Relaxed structures: SrLa2

The outermost plane of Sr on both faces of a (110) film of SrLa2 was replaced by Ca, Ba or Eu. The film has 9 atoms in its cell. They relaxed, at the in-plane lattice that an earlier step gave it.

A (110) film of SrLa2, about 8 Å thick, relaxed in PBEsol (our DFT code):
9
Lattice="5.2834 0 0 -2.6417 8.3568 0 0 0 18.2834" pbc="T T F"
Sr 2.642 0 6.113
La 0 2.974 6.853
La 2.642 5.383 6.853
Sr 0 0 9.142
La 2.642 2.973 9.142
La 0 5.384 9.142
La 0 2.974 11.43
La 2.642 5.383 11.43
Sr 2.642 0 12.17

A (110) film of SrLa2, about 8 Å thick, relaxed in WC (SIESTA):
9
Lattice="5.2834 0 0 -2.6417 8.3568 0 0 0 18.2834" pbc="T T F"
Sr 2.642 0 6.198
La 0 3.012 6.773
La 2.642 5.344 6.773
Sr 0 0 9.142
La 2.642 2.831 9.142
La 0 5.525 9.142
La 0 3.012 11.51
La 2.642 5.344 11.51
Sr 2.642 0 12.085

A (110) film of SrLa2, about 8 Å thick, with Ca for the outermost Sr, relaxed in PBEsol (our DFT code):
9
Lattice="5.2834 0 0 -2.6417 8.3568 0 0 0 19.0545" pbc="T T F"
Ca 2.642 0 6.787
La 0 2.927 7.235
La 2.642 5.43 7.235
Sr 0 0 9.527
La 2.642 2.97 9.527
La 0 5.387 9.527
La 0 2.927 11.819
La 2.642 5.43 11.819
Ca 2.642 0 12.267

A (110) film of SrLa2, about 8 Å thick, with Ba for the outermost Sr, relaxed in PBEsol (our DFT code):
9
Lattice="5.2834 0 0 -2.6417 8.3568 0 0 0 19.0545" pbc="T T F"
Ba 2.642 0 6.311
La 0 2.998 7.246
La 2.642 5.359 7.246
Sr 0 0 9.527
La 2.642 2.971 9.527
La 0 5.386 9.527
La 0 2.998 11.808
La 2.642 5.359 11.808
Ba 2.642 0 12.743

A (110) film of SrLa2, about 8 Å thick, with Ba for the outermost Sr, relaxed in WC (SIESTA):
9
Lattice="5.2834 0 0 -2.6417 8.3568 0 0 0 19.0545" pbc="T T F"
Ba 2.642 0 6.388
La 0 3.027 7.19
La 2.642 5.33 7.19
Sr 0 0 9.527
La 2.642 2.828 9.527
La 0 5.529 9.527
La 0 3.027 11.865
La 2.642 5.33 11.865
Ba 2.642 0 12.666

A (110) film of SrLa2, about 8 Å thick, with Eu for the outermost Sr, spin-polarized, relaxed in PBEsol (our DFT code):
9
Lattice="5.2834 0 0 -2.6417 8.3568 0 0 0 19.0545" pbc="T T F"
Eu 2.642 0 6.747
La 0 2.911 7.238
La 2.642 5.446 7.238
Sr 0 0 9.527
La 2.642 2.978 9.527
La 0 5.378 9.527
La 0 2.911 11.816
La 2.642 5.446 11.816
Eu 2.642 0 12.308
